Relaxed structures: AuCuSn2

In AuCuSn2, one Au atom in 6 (site 1 of 3) was replaced by Zn, Ga or Ag. All runs used one cell of 24 atoms, in which the atoms and the lattice relaxed.

AuCuSn2 (R3), relaxed in PBEsol (VASP):
{"group": "R3", "cell": {"a": 7.357, "c": 15.711}, "sites": [["Au", "3a", 0, 0, 0.0054], ["Au", "3a", 0, 0, 0.4998], ["Au", "3a", 0, 0, 0.8303], ["Cu", "3a", 0, 0, 0.1711], ["Cu", "3a", 0, 0, 0.3304], ["Cu", "3a", 0, 0, 0.6653], ["Sn", "9b", 0.0007, 0.3374, 0.0804], ["Sn", "9b", 0.0059, 0.6813, 0.2522]]}

AuCuSn2 (R3), relaxed in r2SCAN+rVV10 (VASP):
{"group": "R3", "cell": {"a": 7.354, "c": 15.769}, "sites": [["Au", "3a", 0, 0, 0.0058], ["Au", "3a", 0, 0, 0.4997], ["Au", "3a", 0, 0, 0.8301], ["Cu", "3a", 0, 0, 0.1714], ["Cu", "3a", 0, 0, 0.3301], ["Cu", "3a", 0, 0, 0.6652], ["Sn", "9b", 0.0008, 0.3378, 0.0801], ["Sn", "9b", 0.006, 0.6813, 0.2524]]}

Zn substituting for Au (site 1 of 3) in AuCuSn2 (R3), 1 in 6, relaxed in PBEsol (VASP):
24
Lattice="3.6865 -6.3852 0 3.6865 6.3852 0 -3.6865 -2.1284 10.3688" pbc="T T T"
Zn 0 0 0.064
Sn 2.465 -4.255 1.242
Sn 2.455 -0.007 1.242
Sn 2.452 4.262 1.242
Au 3.686 2.128 2.536
Au 3.686 -2.128 2.598
Cu 0 0 2.569
Sn 1.213 -2.027 3.902
Sn 5.011 -0.037 3.902
Sn 1.149 2.064 3.902
Cu 0 0 5.117
Cu 3.686 -2.128 5.196
Au 0 -4.257 5.269
Sn 2.488 -4.241 6.454
Sn -1.257 -2.11 6.454
Sn 2.456 -0.034 6.454
Cu 0 -4.257 7.844
Au 3.686 -2.128 7.841
Au 0 0 7.75
Sn 1.233 -6.273 9.118
Sn 1.13 -2.18 9.118
Sn 1.324 2.068 9.118
Cu 0 -4.257 10.333
Cu 0 0 10.344

Zn substituting for Au (site 1 of 3) in AuCuSn2 (R3), 1 in 6, relaxed in r2SCAN+rVV10 (VASP):
24
Lattice="3.6843 -6.3814 0 3.6843 6.3814 0 -3.6843 -2.1271 10.4015" pbc="T T T"
Zn 0 0 0.069
Sn 2.465 -4.251 1.244
Sn 2.455 -0.009 1.244
Sn 2.449 4.26 1.244
Au 3.684 2.127 2.541
Au 3.684 -2.127 2.606
Cu 0 0 2.581
Sn 1.213 -2.026 3.917
Sn 5.007 -0.037 3.917
Sn 1.149 2.063 3.917
Cu 0 0 5.128
Cu 3.684 -2.127 5.212
Au 0 -4.254 5.292
Sn 2.488 -4.24 6.472
Sn -1.257 -2.107 6.472
Sn 2.453 -0.035 6.472
Au 0 0 7.772
Cu 0 -4.254 7.872
Au 3.684 -2.127 7.868
Sn 1.234 -6.269 9.148
Sn 1.128 -2.178 9.148
Sn 1.322 2.066 9.148
Cu 0 -4.254 10.36
Cu 0 0 10.376

Ga substituting for Au (site 1 of 3) in AuCuSn2 (R3), 1 in 6, relaxed in PBEsol (VASP):
24
Lattice="3.7041 -6.4156 0 3.7041 6.4156 0 -3.7041 -2.1385 10.3606" pbc="T T T"
Ga 0 0 0.075
Sn 2.461 -4.241 1.249
Sn 2.505 -0.011 1.249
Sn 2.442 4.252 1.249
Au 3.704 2.139 2.536
Au 3.704 -2.139 2.614
Cu 0 0 2.579
Sn 1.217 -2.036 3.905
Sn 5.037 -0.036 3.905
Sn 1.155 2.072 3.905
Cu 0 0 5.109
Cu 3.704 -2.139 5.205
Au 0 -4.277 5.265
Sn 2.499 -4.259 6.447
Sn -1.265 -2.122 6.447
Sn 2.47 -0.035 6.447
Au 0 0 7.727
Cu 0 -4.277 7.83
Au 3.704 -2.139 7.843
Sn 1.257 -6.27 9.089
Sn 1.097 -2.192 9.089
Sn 1.35 2.046 9.089
Cu 0 -4.277 10.329
Cu 0 0 10.329

Ga substituting for Au (site 1 of 3) in AuCuSn2 (R3), 1 in 6, relaxed in r2SCAN+rVV10 (VASP):
24
Lattice="3.7019 -6.4119 0 3.7019 6.4119 0 -3.7019 -2.1373 10.393" pbc="T T T"
Ga 0 0 0.08
Sn 2.461 -4.238 1.249
Sn 2.503 -0.013 1.249
Sn 2.44 4.251 1.249
Au 3.702 2.137 2.54
Au 3.702 -2.137 2.62
Cu 0 0 2.591
Sn 1.217 -2.035 3.921
Sn 5.033 -0.037 3.921
Sn 1.154 2.072 3.921
Cu 0 0 5.122
Cu 3.702 -2.137 5.22
Au 0 -4.275 5.286
Sn 2.5 -4.258 6.463
Sn -1.265 -2.118 6.463
Sn 2.466 -0.036 6.463
Au 0 0 7.752
Cu 0 -4.275 7.858
Au 3.702 -2.137 7.869
Sn 1.256 -6.267 9.12
Sn 1.098 -2.19 9.12
Sn 1.348 2.046 9.12
Cu 0 -4.275 10.354
Cu 0 0 10.361

Ag substituting for Au (site 1 of 3) in AuCuSn2 (R3), 1 in 6, relaxed in PBEsol (VASP):
24
Lattice="3.6779 -6.3703 0 3.6779 6.3703 0 -3.6779 -2.1234 10.4716" pbc="T T T"
Ag 0 0 0.069
Sn 2.449 -4.229 1.276
Sn 2.469 -0.006 1.276
Sn 2.438 4.236 1.276
Au 3.678 -2.123 2.62
Au 3.678 2.123 2.567
Cu 0 0 2.675
Sn 1.213 -2.029 3.958
Sn 4.993 -0.036 3.958
Sn 1.151 2.064 3.958
Cu 3.678 -2.123 5.218
Cu 0 0 5.19
Au 0 -4.247 5.318
Sn 2.478 -4.248 6.503
Sn -1.238 -2.101 6.503
Sn 2.439 -0.022 6.503
Au 3.678 -2.123 7.822
Au 0 0 7.844
Cu 0 -4.247 7.918
Sn 1.218 -6.27 9.187
Sn 1.143 -2.18 9.187
Sn 1.317 2.08 9.187
Cu 0 -4.247 10.43
Cu 0 0 10.449

Ag substituting for Au (site 1 of 3) in AuCuSn2 (R3), 1 in 6, relaxed in r2SCAN+rVV10 (VASP):
24
Lattice="3.677 -6.3687 0 3.677 6.3687 0 -3.677 -2.1229 10.5104" pbc="T T T"
Ag 0 0 0.075
Sn 2.447 -4.224 1.28
Sn 2.472 -0.007 1.28
Sn 2.435 4.231 1.28
Au 3.677 -2.123 2.63
Au 3.677 2.123 2.575
Cu 0 0 2.687
Sn 1.213 -2.028 3.976
Sn 4.991 -0.036 3.976
Sn 1.15 2.065 3.976
Cu 3.677 -2.123 5.238
Cu 0 0 5.204
Au 0 -4.246 5.344
Sn 2.478 -4.246 6.525
Sn -1.239 -2.099 6.525
Sn 2.437 -0.023 6.525
Au 3.677 -2.123 7.851
Au 0 0 7.869
Cu 0 -4.246 7.951
Sn 1.221 -6.266 9.221
Sn 1.139 -2.178 9.221
Sn 1.317 2.075 9.221
Cu 0 -4.246 10.465
Cu 0 0 10.486
